WMo3N4 (P-6m2)

The starting structure is that of MoN (P6_3/mmc), with 1/4 of the Mo replaced by W in one ordered arrangement.

Our DFT code relaxed the cell in PBEsol, with our DFT code's soft PAW datasets, plane waves to 420 eV, Gaussian smearing of 0.1 eV. A copy was also relaxed with the machine-learned potential PET-MAD-S 1.6.

Computing times, on virtual CPUs of a shared Intel Xeon (Granite Rapids) server
Method | k-points | One run
PBEsol (our DFT code) | 14×14×3 | 51 s on 1 CPU
r2SCAN (VASP) | 14×14×3 | not given
PET-MAD-S 1.6 | n/a | under 1 s on 1 CPU
One run is the wall time to compute the 8-atom cell from scratch, at fixed geometry with those k-points, plus any analysis of its bands, orbitals and charges, which differs between methods.

The density of states is a broadened average over interpolated bands, and can be 20% or more from the value at the Fermi level itself.

The crystal is hexagonal (P-6m2). Its primitive cell in POSCAR format:
WMo3N4
1.0
2.8342 0 0
-1.4171 2.4545 0
0 0 11.3432
N Mo W
4 3 1
Direct
0.3333 0.6667 0.1189
0.6667 0.3333 0.3789
0.6667 0.3333 0.6211
0.3333 0.6667 0.8811
0 0 0.5
0 0 0.252
0 0 0.748
0 0 0

Property | PBEsol | PET-MAD-S 1.6
Formation energy (eV/atom) | −0.570 | −0.478
Volume per atom (Å³) | 9.86 | 10.06
Bulk modulus (GPa) | 384 | 275
Density of states at E_F (states/eV per atom) | 0.34 | n/a
Shear modulus (GPa) | 239 | 158
Highest phonon at Γ (cm⁻¹) | 628 | 610

It has no band gap in PBEsol, and the states at the Fermi level are mainly Mo d.

At 0 K, PBEsol finds no imaginary vibration at the zone centre, though PET-MAD-S 1.6 finds it unstable, with imaginary vibration in a supercell of 32 atoms (down to 114i cm⁻¹).